Relaxed structures: Ba2ZrPbO6

In Ba2ZrPbO6, every Zr atom was replaced by Ti, Sn or Hf. Each began in the structure of Ba2ZrPbO6, and the atoms and the lattice relaxed within its symmetry.

Ba2ZrPbO6 (I4/m), relaxed in optB88-vdW (SIESTA):
{"group": "I4/m", "cell": {"a": 6.04, "c": 8.647}, "sites": [["Ba", "4d", 0, 0.5, 0.25], ["O", "4e", 0, 0, 0.243], ["O", "8h", 0.2056, 0.2808, 0], ["Pb", "2b", 0, 0, 0.5], ["Zr", "2a", 0, 0, 0]]}

Ba2TiPbO6 (started in Fm-3m), relaxed in optB88-vdW (SIESTA):
{"group": "I4/mmm", "cell": {"a": 5.922, "c": 8.374}, "sites": [["Ba", "4d", 0, 0.5, 0.25], ["O", "4e", 0, 0, 0.2362], ["O", "8h", 0.2363, 0.2363, 0], ["Pb", "2b", 0, 0, 0.5], ["Ti", "2a", 0, 0, 0]]}

Ba2SnPbO6 (I4/m), relaxed in optB88-vdW (SIESTA):
{"group": "I4/m", "cell": {"a": 6.014, "c": 8.75}, "sites": [["Ba", "4d", 0, 0.5, 0.25], ["O", "4e", 0, 0, 0.2436], ["O", "8h", 0.193, 0.2934, 0], ["Pb", "2b", 0, 0, 0.5], ["Sn", "2a", 0, 0, 0]]}

Ba2HfPbO6 (I4/m), relaxed in optB88-vdW (SIESTA):
{"group": "I4/m", "cell": {"a": 6.021, "c": 8.617}, "sites": [["Ba", "4d", 0, 0.5, 0.25], ["Hf", "2a", 0, 0, 0], ["O", "4e", 0, 0, 0.242], ["O", "8h", 0.2062, 0.2781, 0], ["Pb", "2b", 0, 0, 0.5]]}

Ba2TiPbO6 (I4/m), held on the lattice of Ba2ZrPbO6, relaxed in PBEsol (our DFT code):
{"group": "I4/m", "cell": {"a": 5.942, "c": 8.495}, "sites": [["Ba", "4d", 0, 0.5, 0.25], ["O", "4e", 0, 0, 0.2369], ["O", "8h", 0.2243, 0.2497, 0], ["Pb", "2b", 0, 0, 0.5], ["Ti", "2a", 0, 0, 0]]}

Ba2TiPbO6 (I4/m), held on the lattice of Ba2ZrPbO6, relaxed in optB88-vdW (SIESTA):
{"group": "I4/m", "cell": {"a": 6.04, "c": 8.647}, "sites": [["Ba", "4d", 0, 0.5, 0.25], ["O", "4e", 0, 0, 0.2348], ["O", "8h", 0.2093, 0.2601, 0], ["Pb", "2b", 0, 0, 0.5], ["Ti", "2a", 0, 0, 0]]}
